Relaxed structures: NiTe

A second layer was laid on a sheet of NiTe, in different stackings. The atoms and the in-plane lattice relaxed, and the threefold axis kept the layers from sliding.

A sheet of NiTe, relaxed in r2SCAN+D3(BJ) (our DFT code):
4
Lattice="3.7691 0 0 -1.8846 3.2642 0 0 0 16.6085" pbc="T T F"
Te 1.885 1.088 6.485
Ni 0 0 7.591
Ni 0 2.176 8.842
Te 0 0 10.092

A sheet of NiTe, relaxed in rVV10 (our DFT code):
4
Lattice="3.8326 0 0 -1.9163 3.3192 0 0 0 16.6085" pbc="T T F"
Te 1.916 1.106 6.427
Ni 0 0 7.579
Ni 0 2.213 8.867
Te 0 0 10.137

A sheet of NiTe, relaxed in vdW-DF2 (VASP):
4
Lattice="3.9431 0 0 -1.9715 3.4148 0 0 0 16.6085" pbc="T T F"
Te 1.972 1.138 6.386
Ni 0 0 7.547
Ni 0 2.277 8.918
Te 0 0 10.16

A sheet of NiTe, two layers, parallel, Te over Ni, relaxed in r2SCAN+D3(BJ) (our DFT code):
8
Lattice="3.7906 0 0 -1.8953 3.2827 0 0 0 23.4028" pbc="T T F"
Te 1.895 1.094 6.635
Ni 0 0 7.684
Ni 0 2.188 8.92
Te 0 0 10.182
Te 0 2.188 13.254
Ni 1.895 1.094 14.319
Ni 0 0 15.561
Te 1.895 1.094 16.802

A sheet of NiTe, two layers, parallel, Te over Ni, relaxed in rVV10 (our DFT code):
8
Lattice="3.8575 0 0 -1.9287 3.3407 0 0 0 23.4028" pbc="T T F"
Te 1.929 1.114 6.506
Ni 0 0 7.596
Ni 0 2.227 8.863
Te 0 0 10.154
Te 0 2.227 13.264
Ni 1.929 1.114 14.385
Ni 0 0 15.667
Te 1.929 1.114 16.922

A sheet of NiTe, two layers, parallel, Te over Ni, relaxed in vdW-DF2 (VASP):
8
Lattice="3.964 0 0 -1.982 3.4329 0 0 0 23.4028" pbc="T T F"
Te 1.982 1.144 6.288
Ni 0 0 7.395
Ni 0 2.289 8.745
Te 0 0 10.008
Te 0 2.289 13.384
Ni 1.982 1.144 14.525
Ni 0 0 15.892
Te 1.982 1.144 17.12

A sheet of NiTe, two layers, parallel, Te over a deeper Te, relaxed in r2SCAN+D3(BJ) (our DFT code):
8
Lattice="3.7798 0 0 -1.8899 3.2734 0 0 0 23.4028" pbc="T T F"
Te 1.89 1.091 6.582
Ni 0 0 7.648
Ni 0 2.182 8.891
Te 0 0 10.145
Te 1.89 1.091 13.259
Ni 0 0 14.364
Ni 0 2.182 15.618
Te 0 0 16.85

A sheet of NiTe, two layers, parallel, Te over a deeper Te, relaxed in rVV10 (our DFT code):
8
Lattice="3.8473 0 0 -1.9236 3.3319 0 0 0 23.4028" pbc="T T F"
Te 1.924 1.111 6.461
Ni 0 0 7.569
Ni 0 2.221 8.845
Te 0 0 10.126
Te 1.924 1.111 13.264
Ni 0 0 14.42
Ni 0 2.221 15.711
Te 0 0 16.961

A sheet of NiTe, two layers, parallel, Te over a deeper Te, relaxed in vdW-DF2 (VASP):
8
Lattice="3.9555 0 0 -1.9777 3.4255 0 0 0 23.4028" pbc="T T F"
Te 1.978 1.142 6.246
Ni 0 0 7.369
Ni 0 2.284 8.728
Te 0 0 9.982
Te 1.978 1.142 13.386
Ni 0 0 14.558
Ni 0 2.284 15.933
Te 0 0 17.156

A sheet of NiTe, two layers, turned 180°, Te over Ni, relaxed in r2SCAN+D3(BJ) (our DFT code):
8
Lattice="3.7736 0 0 -1.8868 3.2681 0 0 0 23.4028" pbc="T T F"
Te 1.887 1.089 6.491
Ni 0 0 7.567
Ni 0 2.179 8.809
Te 0 0 10.067
Te 0 2.179 13.336
Ni 0 0 14.448
Ni 1.887 1.089 15.702
Te 0 0 16.938

A sheet of NiTe, two layers, turned 180°, Te over Ni, relaxed in rVV10 (our DFT code):
8
Lattice="3.838 0 0 -1.919 3.3238 0 0 0 23.4028" pbc="T T F"
Te 1.919 1.108 6.372
Ni 0 0 7.493
Ni 0 2.216 8.766
Te 0 0 10.056
Te 0 2.216 13.331
Ni 0 0 14.499
Ni 1.919 1.108 15.792
Te 0 0 17.047

A sheet of NiTe, two layers, turned 180°, Te over Ni, relaxed in vdW-DF2 (VASP):
8
Lattice="3.9504 0 0 -1.9752 3.4212 0 0 0 23.4028" pbc="T T F"
Te 1.975 1.14 6.169
Ni 0 0 7.301
Ni 0 2.281 8.657
Te 0 0 9.916
Te 0 2.281 13.453
Ni 0 0 14.629
Ni 1.975 1.14 16.004
Te 0 0 17.23

A sheet of NiTe, two layers, turned 180°, Te over a deeper Te, relaxed in r2SCAN+D3(BJ) (our DFT code):
8
Lattice="3.7907 0 0 -1.8954 3.2829 0 0 0 23.4028" pbc="T T F"
Te 1.895 1.094 6.696
Ni 0 0 7.752
Ni 0 2.189 9.008
Te 0 0 10.248
Te 1.895 1.094 13.183
Ni 0 2.189 14.247
Ni 0 0 15.494
Te 0 2.189 16.731

A sheet of NiTe, two layers, turned 180°, Te over a deeper Te, relaxed in rVV10 (our DFT code):
8
Lattice="3.8575 0 0 -1.9288 3.3407 0 0 0 23.4028" pbc="T T F"
Te 1.929 1.114 6.553
Ni 0 0 7.651
Ni 0 2.227 8.939
Te 0 0 10.208
Te 1.929 1.114 13.204
Ni 0 2.227 14.326
Ni 0 0 15.613
Te 0 2.227 16.864

A sheet of NiTe, two layers, turned 180°, Te over a deeper Te, relaxed in vdW-DF2 (VASP):
8
Lattice="3.9646 0 0 -1.9823 3.4335 0 0 0 23.4028" pbc="T T F"
Te 1.982 1.144 6.332
Ni 0 0 7.444
Ni 0 2.289 8.813
Te 0 0 10.058
Te 1.982 1.144 13.327
Ni 0 2.289 14.472
Ni 0 0 15.845
Te 0 2.289 17.067
